Relaxed structures: PtNi6

Films of PtNi6 with (100) faces were cut to different thicknesses. Each has the bulk's composition, and bare surfaces. Indices refer to the conventional cell of the ordered crystal (C2/m). On the cubic axes of the simpler crystal in which Ni and Pt aren't told apart, (100) is of the type {211}. The in-plane lattice was held at the bulk's, and all atoms relaxed.

PtNi6 (C2/m), spin-polarized, relaxed in LDA (Quantum ESPRESSO):
{"group": "C2/m", "cell": {"a": 10.609, "b": 2.532, "c": 6.047, "beta": 111.06}, "sites": [["Ni", "4i", 0.0722, 0.5, 0.2037], ["Ni", "4i", 0.1459, 0, 0.9331], ["Ni", "4i", 0.2211, 0.5, 0.6477], ["Pt", "2c", 0, 0, 0.5]]}

The (100) surface of PtNi6 (C2/m), 5.0 Å film, spin-polarized, relaxed in LDA (Quantum ESPRESSO):
7
Lattice="2.532 0 0 0 6.0468 0 0 0 17.3816" pbc="T T F"
Ni 0 0.93 6.594
Ni 1.266 5.077 7.339
Ni 0 3.187 7.912
Pt 1.266 1.124 8.691
Ni 0 5.108 9.469
Ni 1.266 3.218 10.043
Ni 0 1.318 10.787

The (100) surface of PtNi6 (C2/m), 9.9 Å film, spin-polarized, relaxed in LDA (Quantum ESPRESSO):
14
Lattice="2.532 0 0 0 6.0468 0 0 0 22.3331" pbc="T T F"
Ni 0 0.946 6.6
Ni 1.266 5.081 7.301
Ni 0 3.183 7.933
Pt 1.266 1.144 8.7
Ni 0 5.094 9.406
Ni 1.266 3.188 10.131
Ni 0 1.178 10.886
Ni 1.266 5.217 11.447
Ni 0 3.207 12.202
Ni 1.266 1.302 12.927
Pt 0 5.251 13.633
Ni 1.266 3.213 14.4
Ni 0 1.314 15.032
Ni 1.266 5.449 15.733

The (100) surface of PtNi6 (C2/m), 14.9 Å film, spin-polarized, relaxed in LDA (Quantum ESPRESSO):
21
Lattice="2.532 0 0 0 6.0468 0 0 0 27.2845" pbc="T T F"
Ni 0 0.956 6.595
Ni 1.266 5.09 7.3
Ni 0 3.191 7.923
Pt 1.266 1.151 8.695
Ni 0 5.1 9.407
Ni 1.266 3.195 10.121
Ni 0 1.183 10.881
Ni 1.266 5.222 11.448
Ni 0 3.21 12.188
Ni 1.266 1.292 12.932
Pt 0 5.271 13.642
Ni 1.266 3.204 14.353
Ni 0 1.286 15.097
Ni 1.266 5.321 15.836
Ni 0 3.313 16.404
Ni 1.266 1.301 17.164
Ni 0 5.443 17.878
Pt 1.266 3.345 18.589
Ni 0 1.306 19.361
Ni 1.266 5.453 19.984
Ni 0 3.54 20.689
